Computed properties of ZrMnPt (P4/nmm)

This crystal was modelled from ZrTiPd (P4/nmm) by replacing Pd by Pt, then replacing Ti by Mn.

r2SCAN: meta-GGA DFT (our DFT code), gave the structure
HSE06: hybrid DFT (our DFT code), relaxed for itself
PBEsol: plane-wave DFT (our DFT code), relaxed for itself

Computing times, on virtual CPUs of a shared AMD EPYC server
Method | k-points | One run
r2SCAN (our DFT code) | 11×11×4 | 97 s on 1 CPU
PBEsol (our DFT code) | 11×11×4 | 59 s on 1 CPU
r2SCAN+SOC (VASP) | 11×11×4 | not given
MS2 (VASP) | 11×11×4 | not given
MS1 (VASP) | 11×11×4 | not given
HSE06 (our DFT code) | 9×9×3 | 55 s on 6 CPUs
PBEsol+DMFT (w2dynamics) | 12×12×4 | not given
One run is the wall time to compute the 6-atom cell from scratch, at fixed geometry with those k-points, plus any analysis of its bands, orbitals and charges, which differs between methods. DMFT's k-points and times are for primitive cells, which can have fewer atoms, and one run covers its bands and all the iterations of its loop.

A machine-learned potential finds that this structure, once disturbed, distorts and gains at least 9 meV per atom. r2SCAN tends to overstate a metal's moments. The formation energy's elemental references include antiferromagnetic fcc Mn. HSE06 tends to make a metal's bands too wide and its moments too large, so a GGA is often nearer to measurement. Bulk ZrMnPt was computed with parallel spins. At its relaxed geometry under PBEsol, the lower of two antiparallel starts ends about 325 meV per magnetic atom lower, so the moment, gap and stability given are not the ground state's.

Tetragonal, P4/nmm (No. 129, origin choice 1), with a = 3.383 Å, c = 9.357 Å
Mn 2c (1/2, 0, 0.419)
Zr 2c (1/2, 0, 0.106)
Pt 2c (0, 1/2, 0.277)

Property | Method and value
Formation energy (eV/atom) | r2SCAN gives −0.601, HSE06 gives −0.678, PBEsol gives −0.321
Spin moment per atom (μB) | r2SCAN gives 1.52, HSE06 gives 1.59, PBEsol gives 1.26
Volume per atom (Å³) | r2SCAN gives 17.85, HSE06 gives 18.15, PBEsol gives 16.71
Bulk modulus (GPa) | HSE06 gives 128, PBEsol gives 127

It has no band gap in r2SCAN, and the states at the Fermi level are mainly Zr d and Mn d. It has none in HSE06 either. Dynamical mean-field theory (PBEsol+DMFT in w2dynamics; U = 6 eV and J = 0.76 eV on Mn d) describes the paramagnet at 600 K. Such results depend on U and J. The paramagnet is a metal whose carriers scatter strongly off the large moments of Mn, so no mass enhancement is given. It has unscreened d moments of up to 3.9 μB.

At 0 K, r2SCAN finds no imaginary vibration at the zone centre, though the machine-learned potential PET-OMat-S finds it unstable, with imaginary vibration in a supercell of 24 atoms (down to 50i cm⁻¹).